Ba2SrY (Cmmm)

Ba2SrY was derived from Ba2SrCa (Cmmm) by replacing Ca by Y.

The geometry is from r2SCAN (our DFT code, 500 eV cutoff) under symmetry constraints. Values from PBEsol (our DFT code) follow a separate relaxation.

Computing times, on virtual CPUs of a shared AMD EPYC server
Method | k-points | One run
r2SCAN (our DFT code) | 10×10×3 | 49 s on 1 CPU
PBEsol (our DFT code) | 10×10×3 | 31 s on 1 CPU
OFR2 (VASP) | 10×10×3 | not given
rSCAN (GPAW) | 10×10×3 | not given
HSE06 (our DFT code) | 8×8×3 | 41 s on 4 CPUs
One run is the wall time to compute the 4-atom cell from scratch, at fixed geometry with those k-points, plus any analysis of its bands, orbitals and charges, which differs between methods.

The plasma energy is the unscreened one, from the bands' slopes on the Fermi surface, which was sampled on a fine grid of its own, and not on the k-mesh. It is not the plasmon's energy, which is shifted by transitions between bands. Among metals that have been measured, Drude fits to optical data mostly come within 10% of such values for simple and noble metals. They are up to about 40% lower for transition metals and their compounds, and lower still for strongly correlated ones. The mean over directions is a root mean square. The product ρλ of resistivity and mean free path follows from the Fermi surface alone, which was sampled on a fine grid of its own, and not on the k-mesh. It assumes one mean free path λ for all electrons, and gives neither ρ nor λ by itself. The smaller it is, the less resistivity a thin film's or wire's surfaces add. As a guide to real films it is rough: among metals that have been measured, fits to resistivity against thickness match it for some, and are larger for most, at times tenfold. The mean over directions is a harmonic one.

data_Ba2SrY
_symmetry_space_group_name_H-M 'Cmmm'
_symmetry_Int_Tables_number 65
_cell_length_a 4.683
_cell_length_b 6.524
_cell_length_c 13.26
_cell_angle_alpha 90
_cell_angle_beta 90
_cell_angle_gamma 90
loop_
_atom_site_label
_atom_site_fract_x
_atom_site_fract_y
_atom_site_fract_z
Y1 0 0.5 0.5
Sr1 0 0.5 0
Ba1 0 0 0.2706

Formation energy (eV/atom): r2SCAN gives 0.171, PBEsol gives 0.154
Volume per atom (Å³): r2SCAN gives 50.64, PBEsol gives 46.16
Drude plasma energy (mean over directions), in eV: r2SCAN gives 2.15, PBEsol gives 2.26
Resistivity times mean free path, ρλ (mean over directions), in 10⁻¹⁶ Ω m²: r2SCAN gives 32.8, PBEsol gives 32.3

It has no band gap in r2SCAN. It has none in HSE06 either. Local-orbital optB88-vdW in the program CP2K has no result, as it relaxes the parent to another structure. The machine-learned potential MACE-MPA-0 has no result, as it relaxes the parent to another structure.

At 0 K, PBEsol finds an imaginary vibration in a supercell of 128 atoms, which may only come from too few k-points, though PBEsol in the program VASP finds no imaginary vibration at the zone centre. In r2SCAN it is unstable against its elements.